Relaxed structures: In6NP4As

In In6NP4As, every In atom was replaced by Al or Ga. Each began in the structure of In6NP4As, and the atoms and the lattice relaxed within its symmetry.

In6NP4As (P3m1), relaxed in PBEsol (VASP):
{"group": "P3m1", "cell": {"a": 4.08, "c": 20.071}, "sites": [["As", "1b", "1/3", "2/3", 0.778], ["In", "1a", 0, 0, 0.0001], ["In", "1a", 0, 0, 0.5134], ["In", "1b", "1/3", "2/3", 0.1713], ["In", "1b", "1/3", "2/3", 0.6467], ["In", "1c", "2/3", "1/3", 0.3423], ["In", "1c", "2/3", "1/3", 0.8292], ["N", "1a", 0, 0, 0.6216], ["P", "1a", 0, 0, 0.1264], ["P", "1b", "1/3", "2/3", 0.2975], ["P", "1c", "2/3", "1/3", 0.4684], ["P", "1c", "2/3", "1/3", 0.9552]]}

In6NP4As (P3m1), relaxed in BEEF-vdW (VASP):
{"group": "P3m1", "cell": {"a": 4.161, "c": 20.433}, "sites": [["As", "1b", "1/3", "2/3", 0.7788], ["In", "1a", 0, 0, 0.0006], ["In", "1a", 0, 0, 0.5123], ["In", "1b", "1/3", "2/3", 0.1712], ["In", "1b", "1/3", "2/3", 0.6469], ["In", "1c", "2/3", "1/3", 0.3417], ["In", "1c", "2/3", "1/3", 0.83], ["N", "1a", 0, 0, 0.6203], ["P", "1a", 0, 0, 0.1268], ["P", "1b", "1/3", "2/3", 0.2974], ["P", "1c", "2/3", "1/3", 0.4678], ["P", "1c", "2/3", "1/3", 0.9562]]}

In6NP4As (P3m1), relaxed in rSCAN (GPAW):
{"group": "P3m1", "cell": {"a": 4.092, "c": 20.115}, "sites": [["As", "1b", "1/3", "2/3", 0.7782], ["In", "1a", 0, 0, 0.5135], ["In", "1a", 0, 0, 0], ["In", "1b", "1/3", "2/3", 0.1712], ["In", "1b", "1/3", "2/3", 0.6471], ["In", "1c", "2/3", "1/3", 0.3423], ["In", "1c", "2/3", "1/3", 0.829], ["N", "1a", 0, 0, 0.6213], ["P", "1a", 0, 0, 0.1264], ["P", "1b", "1/3", "2/3", 0.2975], ["P", "1c", "2/3", "1/3", 0.4685], ["P", "1c", "2/3", "1/3", 0.9551]]}

Al6NP4As (P3m1), unstable to distortion according to a learned potential, relaxed in PBEsol (VASP):
{"group": "P3m1", "cell": {"a": 3.773, "c": 18.572}, "sites": [["Al", "1a", 0, 0, 0.518], ["Al", "1a", 0, 0, 0.9991], ["Al", "1b", "1/3", "2/3", 0.1716], ["Al", "1b", "1/3", "2/3", 0.6449], ["Al", "1c", "2/3", "1/3", 0.344], ["Al", "1c", "2/3", "1/3", 0.8269], ["As", "1b", "1/3", "2/3", 0.7757], ["N", "1a", 0, 0, 0.6197], ["P", "1a", 0, 0, 0.1263], ["P", "1b", "1/3", "2/3", 0.2988], ["P", "1c", "2/3", "1/3", 0.4712], ["P", "1c", "2/3", "1/3", 0.9539]]}

Al6NP4As (P3m1), unstable to distortion according to a learned potential, relaxed in BEEF-vdW (VASP):
{"group": "P3m1", "cell": {"a": 3.806, "c": 18.679}, "sites": [["Al", "1a", 0, 0, 0.5169], ["Al", "1a", 0, 0, 0.9995], ["Al", "1b", "1/3", "2/3", 0.1715], ["Al", "1b", "1/3", "2/3", 0.6453], ["Al", "1c", "2/3", "1/3", 0.3435], ["Al", "1c", "2/3", "1/3", 0.8277], ["As", "1b", "1/3", "2/3", 0.7766], ["N", "1a", 0, 0, 0.6186], ["P", "1a", 0, 0, 0.1266], ["P", "1b", "1/3", "2/3", 0.2986], ["P", "1c", "2/3", "1/3", 0.4705], ["P", "1c", "2/3", "1/3", 0.9547]]}

Al6NP4As (P3m1), unstable to distortion according to a learned potential, relaxed in HSEsol (VASP):
{"group": "P3m1", "cell": {"a": 3.754, "c": 18.484}, "sites": [["Al", "1a", 0, 0, 0.5183], ["Al", "1a", 0, 0, 0.9989], ["Al", "1b", "1/3", "2/3", 0.1716], ["Al", "1b", "1/3", "2/3", 0.6453], ["Al", "1c", "2/3", "1/3", 0.3442], ["Al", "1c", "2/3", "1/3", 0.8265], ["As", "1b", "1/3", "2/3", 0.7757], ["N", "1a", 0, 0, 0.6196], ["P", "1a", 0, 0, 0.1262], ["P", "1b", "1/3", "2/3", 0.2988], ["P", "1c", "2/3", "1/3", 0.4713], ["P", "1c", "2/3", "1/3", 0.9536]]}

Ga6NP4As (P3m1), unstable to distortion according to a learned potential, relaxed in PBEsol (VASP):
{"group": "P3m1", "cell": {"a": 3.776, "c": 18.498}, "sites": [["As", "1b", "1/3", "2/3", 0.7786], ["Ga", "1a", 0, 0, 0.514], ["Ga", "1a", 0, 0, 0], ["Ga", "1b", "1/3", "2/3", 0.1711], ["Ga", "1b", "1/3", "2/3", 0.6465], ["Ga", "1c", "2/3", "1/3", 0.3421], ["Ga", "1c", "2/3", "1/3", 0.8292], ["N", "1a", 0, 0, 0.6197], ["P", "1a", 0, 0, 0.1267], ["P", "1b", "1/3", "2/3", 0.2978], ["P", "1c", "2/3", "1/3", 0.4687], ["P", "1c", "2/3", "1/3", 0.9556]]}

Ga6NP4As (P3m1), unstable to distortion according to a learned potential, relaxed in BEEF-vdW (VASP):
{"group": "P3m1", "cell": {"a": 3.842, "c": 18.794}, "sites": [["As", "1b", "1/3", "2/3", 0.7794], ["Ga", "1a", 0, 0, 0.0006], ["Ga", "1a", 0, 0, 0.5126], ["Ga", "1b", "1/3", "2/3", 0.1713], ["Ga", "1b", "1/3", "2/3", 0.6467], ["Ga", "1c", "2/3", "1/3", 0.3417], ["Ga", "1c", "2/3", "1/3", 0.83], ["N", "1a", 0, 0, 0.6183], ["P", "1a", 0, 0, 0.1272], ["P", "1b", "1/3", "2/3", 0.2977], ["P", "1c", "2/3", "1/3", 0.468], ["P", "1c", "2/3", "1/3", 0.9564]]}

Ga6NP4As (P3m1), unstable to distortion according to a learned potential, relaxed in rSCAN (GPAW):
{"group": "P3m1", "cell": {"a": 3.8, "c": 18.617}, "sites": [["As", "1b", "1/3", "2/3", 0.7785], ["Ga", "1a", 0, 0, 0.5144], ["Ga", "1a", 0, 0, 0.9995], ["Ga", "1b", "1/3", "2/3", 0.1709], ["Ga", "1b", "1/3", "2/3", 0.6472], ["Ga", "1c", "2/3", "1/3", 0.3423], ["Ga", "1c", "2/3", "1/3", 0.8283], ["N", "1a", 0, 0, 0.6206], ["P", "1a", 0, 0, 0.1264], ["P", "1b", "1/3", "2/3", 0.2978], ["P", "1c", "2/3", "1/3", 0.4691], ["P", "1c", "2/3", "1/3", 0.955]]}

Ga6NP4As (P3m1), unstable to distortion according to a learned potential, relaxed in HSE06 (VASP):
{"group": "P3m1", "cell": {"a": 3.794, "c": 18.481}, "sites": [["As", "1b", "1/3", "2/3", 0.7796], ["Ga", "1a", 0, 0, 0.5139], ["Ga", "1a", 0, 0, 0.999], ["Ga", "1b", "1/3", "2/3", 0.1705], ["Ga", "1b", "1/3", "2/3", 0.6486], ["Ga", "1c", "2/3", "1/3", 0.3419], ["Ga", "1c", "2/3", "1/3", 0.828], ["N", "1a", 0, 0, 0.6199], ["P", "1a", 0, 0, 0.1264], ["P", "1b", "1/3", "2/3", 0.2979], ["P", "1c", "2/3", "1/3", 0.4694], ["P", "1c", "2/3", "1/3", 0.955]]}
